Relaxed structures: Zr5AgIn3

One point defect at a time was put into Zr5AgIn3: Zr vacancy (14-fold site); In-on-Ag antisite. The perfect cell has 36 atoms. Its lattice was held, and the atoms relaxed.

Zr5AgIn3 (P63/mcm), relaxed in r2SCAN:
{"group": "P6_3/mcm", "cell": {"a": 8.754, "c": 5.952}, "sites": [["Ag", "2b", 0, 0, 0], ["In", "6g", 0, 0.3632, 0.25], ["Zr", "4d", "1/3", "2/3", 0], ["Zr", "6g", 0, 0.3005, 0.75]]}

Zr5AgIn3 (P63/mcm), relaxed in PBEsol:
{"group": "P6_3/mcm", "cell": {"a": 8.673, "c": 5.872}, "sites": [["Ag", "2b", 0, 0, 0], ["In", "6g", 0, 0.3629, 0.75], ["Zr", "4d", "1/3", "2/3", 0], ["Zr", "6g", 0, 0.3002, 0.25]]}

Zr5AgIn3 (P63/mcm), relaxed in r2SCAN+SOC:
{"group": "P6_3/mcm", "cell": {"a": 8.755, "c": 5.95}, "sites": [["Ag", "2b", 0, 0, 0], ["In", "6g", 0, 0.3643, 0.75], ["Zr", "4d", "1/3", "2/3", 0], ["Zr", "6g", 0, 0.299, 0.25]]}

A neutral Zr vacancy (14-fold site) in Zr5AgIn3 (P63/mcm), 36-atom cell, relaxed in r2SCAN:
{"group": "P312", "cell": {"a": 8.754, "c": 11.904}, "sites": [["Ag", "1a", 0, 0, 0], ["Ag", "1b", 0, 0, 0.5], ["Ag", "2g", 0, 0, 0.245], ["In", "6l", 0.3578, 0.0034, 0.8757], ["In", "6l", 0.3628, 0.0022, 0.3749], ["Zr", "1d", "1/3", "2/3", 0.5], ["Zr", "1e", "2/3", "1/3", 0], ["Zr", "1f", "2/3", "1/3", 0.5], ["Zr", "2h", "1/3", "2/3", 0.2464], ["Zr", "2i", "2/3", "1/3", 0.2506], ["Zr", "6l", 0.0038, 0.3046, 0.6267], ["Zr", "6l", 0.0045, 0.3117, 0.1247]]}

A neutral Zr vacancy (14-fold site) in Zr5AgIn3 (P63/mcm), 36-atom cell, relaxed in PBEsol:
{"group": "P312", "cell": {"a": 8.673, "c": 11.744}, "sites": [["Ag", "1a", 0, 0, 0], ["Ag", "1b", 0, 0, 0.5], ["Ag", "2g", 0, 0, 0.2432], ["In", "6l", 0.3546, 0.005, 0.8753], ["In", "6l", 0.3631, 0.0019, 0.3751], ["Zr", "1d", "1/3", "2/3", 0.5], ["Zr", "1e", "2/3", "1/3", 0], ["Zr", "1f", "2/3", "1/3", 0.5], ["Zr", "2h", "1/3", "2/3", 0.248], ["Zr", "2i", "2/3", "1/3", 0.251], ["Zr", "6l", 0.0033, 0.3032, 0.6264], ["Zr", "6l", 0.006, 0.3165, 0.1249]]}

A neutral Zr vacancy (14-fold site) in Zr5AgIn3 (P63/mcm), 36-atom cell, relaxed in r2SCAN+SOC:
{"group": "P312", "cell": {"a": 8.755, "c": 11.899}, "sites": [["Ag", "1a", 0, 0, 0], ["Ag", "1b", 0, 0, 0.5], ["Ag", "2g", 0, 0, 0.2455], ["In", "6l", 0.3588, 0.0033, 0.8758], ["In", "6l", 0.3633, 0.0021, 0.3749], ["Zr", "1d", "1/3", "2/3", 0.5], ["Zr", "1e", "2/3", "1/3", 0], ["Zr", "1f", "2/3", "1/3", 0.5], ["Zr", "2h", "1/3", "2/3", 0.2463], ["Zr", "2i", "2/3", "1/3", 0.2506], ["Zr", "6l", 0.0038, 0.3039, 0.6268], ["Zr", "6l", 0.0044, 0.3103, 0.1247]]}

A neutral In-on-Ag antisite in Zr5AgIn3 (P63/mcm), 36-atom cell, relaxed in r2SCAN:
{"group": "P-31m", "cell": {"a": 8.754, "c": 11.904}, "sites": [["Ag", "1b", 0, 0, 0.5], ["Ag", "2e", 0, 0, 0.2579], ["In", "1a", 0, 0, 0], ["In", "6k", 0, 0.3624, 0.3756], ["In", "6k", 0, 0.3672, 0.8751], ["Zr", "2c", "1/3", "2/3", 0], ["Zr", "2d", "1/3", "2/3", 0.5], ["Zr", "4h", "1/3", "2/3", 0.2499], ["Zr", "6k", 0, 0.2981, 0.126], ["Zr", "6k", 0, 0.302, 0.6255]]}

A neutral In-on-Ag antisite in Zr5AgIn3 (P63/mcm), 36-atom cell, relaxed in PBEsol:
{"group": "P-31m", "cell": {"a": 8.673, "c": 11.744}, "sites": [["Ag", "1b", 0, 0, 0.5], ["Ag", "2e", 0, 0, 0.2575], ["In", "1a", 0, 0, 0], ["In", "6k", 0, 0.3616, 0.3758], ["In", "6k", 0, 0.3664, 0.8754], ["Zr", "2c", "1/3", "2/3", 0], ["Zr", "2d", "1/3", "2/3", 0.5], ["Zr", "4h", "1/3", "2/3", 0.2498], ["Zr", "6k", 0, 0.2988, 0.1262], ["Zr", "6k", 0, 0.3024, 0.6257]]}

A neutral In-on-Ag antisite in Zr5AgIn3 (P63/mcm), 36-atom cell, relaxed in r2SCAN+SOC:
{"group": "P-31m", "cell": {"a": 8.755, "c": 11.899}, "sites": [["Ag", "1b", 0, 0, 0.5], ["Ag", "2e", 0, 0, 0.258], ["In", "1a", 0, 0, 0], ["In", "6k", 0, 0.363, 0.3756], ["In", "6k", 0, 0.3679, 0.8751], ["Zr", "2c", "1/3", "2/3", 0], ["Zr", "2d", "1/3", "2/3", 0.5], ["Zr", "4h", "1/3", "2/3", 0.2498], ["Zr", "6k", 0, 0.2971, 0.126], ["Zr", "6k", 0, 0.3012, 0.6254]]}
